Computed properties of InFeSe2 (I4/mcm)

InFeSe2 was derived from InGaSe2 (I4/mcm) by replacing Ga by Sc, then replacing Sc by Fe.

How was it computed?
Structure relaxed by LDA in the program VASP. Relaxed separately: the machine-learned potential MACE-MPA-0.

Computing times, on virtual CPUs of a shared server
Method | k-points | One run
LDA (VASP) | 8×8×8 | 2.8 min on 1 CPU
MACE-MPA-0 | n/a | under 1 s on 1 CPU
One run is the wall time to compute the 8-atom cell from scratch, at fixed geometry with those k-points, plus any analysis of its bands, orbitals and charges, which differs between methods.

The cell's proportions changed by 25% as it relaxed. A machine-learned potential finds that this structure, once disturbed, distorts and gains at least 54 meV per atom. The density of states is a broadened average over interpolated bands, and can be 20% or more from the value at the Fermi level itself. The properties listed below are for a state without spin. A further run found that under LDA a magnetic state lies lower, so the missing moment comes from the set-up and isn't that functional's prediction.

What does the calculation predict?
Method | Formation energy (eV/atom) | Volume per atom (Å³) | Density of states at E_F (states/eV per atom)
LDA | −0.190 | 20.31 | 0.92
MACE-MPA-0 | −0.193 | 24.03 | n/a

It has no band gap in LDA, and the states at the Fermi level are mainly Fe d.

What is known of its stability?
At 0 K, MACE-MPA-0 finds it unstable, with imaginary vibration at the zone centre (down to 68i cm⁻¹).

Where are the atoms?
{"space_group": "I4/mcm (No. 140)", "abc_angstrom": [7.708, 7.708, 5.469], "angles": [90, 90, 90], "sites": [["Fe", "4b", 0, 0.5, 0.25], ["Se", "8h", 0.3375, 0.1625, 0], ["In", "4a", 0, 0, 0.25]]}